Crystal record: MnRu2Co (I4/mmm)

This crystal was built from MnFe2Co (I4/mmm) by replacing Fe by Ru.

We optimised the atoms and lattice with plane-wave PBEsol in our DFT code, keeping the symmetry. We then ran r2SCAN (VASP) on the result. For comparison we relaxed it with the machine-learned potential SevenNet-l3i5.

Computing times, on virtual CPUs of a shared AMD EPYC server
Method | k-points | One run
PBEsol (our DFT code) | 14×14×14 | 83 s on 1 CPU
r2SCAN (VASP) | 14×14×14 | not given
RPA@PBEsol (VASP) | n/a | not given
SevenNet-l3i5 | n/a | under 1 s on 1 CPU
PBEsol+DMFT (w2dynamics) | 18×18×18 | not given
One run is the wall time to compute the 4-atom cell from scratch, at fixed geometry with those k-points, plus any analysis of its bands, orbitals and charges, which differs between methods. The RPA's time for a cell covers about twenty starts of its program, on the primitive cell and several k-meshes, which count as one run. DMFT's k-points and times are for primitive cells, which can have fewer atoms, and one run covers its bands and all the iterations of its loop.

The formation energy's elemental references include antiferromagnetic fcc Mn. Bulk MnRu2Co was computed with parallel spins. At its relaxed geometry under PBEsol, one antiparallel start ends about 15 meV per magnetic atom lower, so the moment, gap and stability given are not the ground state's.

data_MnRu2Co
_symmetry_space_group_name_H-M 'I4/mmm'
_symmetry_Int_Tables_number 139
_cell_length_a 3.659
_cell_length_b 3.659
_cell_length_c 7.117
_cell_angle_alpha 90
_cell_angle_beta 90
_cell_angle_gamma 90
loop_
_atom_site_label
_atom_site_fract_x
_atom_site_fract_y
_atom_site_fract_z
Mn1 0 0 0
Ru1 0 0.5 0.25
Co1 0 0 0.5

At 0 K, PBEsol finds no imaginary vibration at the zone centre, though SevenNet-l3i5 finds it unstable, with imaginary vibration in a supercell of 32 atoms (down to 52i cm⁻¹). In PBEsol it is unstable against its elements. The RPA's numerical error is about 5 meV per atom in a crystal with a clear gap and 15 in one without (40 in a magnetic metal), or at times three times that, so it doesn't resolve smaller differences. Its formation energies count from magnetic elements whose own energies can be 0.1 to 0.2 eV per atom off. In RPA@PBEsol (VASP), at the PBEsol geometry and so with some strain energy, this crystal's formation energy from the elements is 0.131 eV/atom.

Method | Formation energy (eV/atom) | Spin moment per atom (μB) | Volume per atom (Å³) | Bulk modulus (GPa)
PBEsol | 0.092 | 0.19 | 11.91 | 285
SevenNet-l3i5 | 0.088 | n/a | 12.53 | 227
r2SCAN | n/a | 0.73 | n/a | n/a

It has no band gap in PBEsol, and the states at the Fermi level are mainly Ru d, Co d and Mn d. The hybrid HISS in our DFT code has no result, as its electronic state failed the program's own checks. The hybrid HSE06 in our DFT code has no result, as its electronic state failed the program's own checks. Dynamical mean-field theory (PBEsol+DMFT in w2dynamics; U = 7.3 eV and J = 0.88 eV on Co d; U = 6 eV and J = 0.76 eV on Mn d; U = 4.7 eV and J = 0.62 eV on Ru d) describes the paramagnet at 600 K. Such results depend on U and J. The paramagnet is a metal whose quasiparticles are damped, so its mass enhancement is rough. It has a mass enhancement of 1.9 and unscreened d moments of up to 1.3 μB.